Crystal record: W2VN3 (Pmn21)

W2VN3 was built from Nb2VN3 (Pmn21; itself made from NbN by substitution) by replacing Nb by W.

We optimised the atoms and lattice with plane-wave PBE in VASP, keeping the symmetry. For comparison we relaxed it with the machine-learned potential PET-OMat-S.

Computing times, on virtual CPUs of a shared server
Method | k-points | One run
PBE (VASP) | 10×4×6 | 4.4 min on 2 CPUs
SCAN (VASP) | 10×4×6 | 3.2 min on 6 CPUs
PET-OMat-S | n/a | under 1 s on 1 CPU
One run is the wall time to compute the 12-atom cell from scratch, at fixed geometry with those k-points, plus any analysis of its bands, orbitals and charges, which differs between methods.

The density of states is a broadened average over interpolated bands, and can be 20% or more from the value at the Fermi level itself.

data_W2VN3
_symmetry_space_group_name_H-M 'Pmn21'
_symmetry_Int_Tables_number 31
_cell_length_a 2.848
_cell_length_b 8.417
_cell_length_c 4.922
_cell_angle_alpha 90
_cell_angle_beta 90
_cell_angle_gamma 90
loop_
_atom_site_label
_atom_site_fract_x
_atom_site_fract_y
_atom_site_fract_z
N1 0 0.83 0.6679
N2 0 0.4997 0.6665
N3 0 0.1712 0.6644
V1 0 0.3354 0.3358
W1 0 0.6627 0.3323
W2 0 0.0038 0.3331

Formation energy (eV/atom): PBE gives −0.519, PET-OMat-S gives −0.621
Volume per atom (Å³): PBE gives 9.83, PET-OMat-S gives 9.81
Bulk modulus (GPa): PET-OMat-S gives 356
Density of states within 0.4 eV of E_F (states/eV per atom): PBE gives 0.52

It has no band gap in PBE, and the states at the Fermi level are mainly V d and W d.

At 0 K, PET-OMat-S finds no imaginary vibration in a supercell of 48 atoms.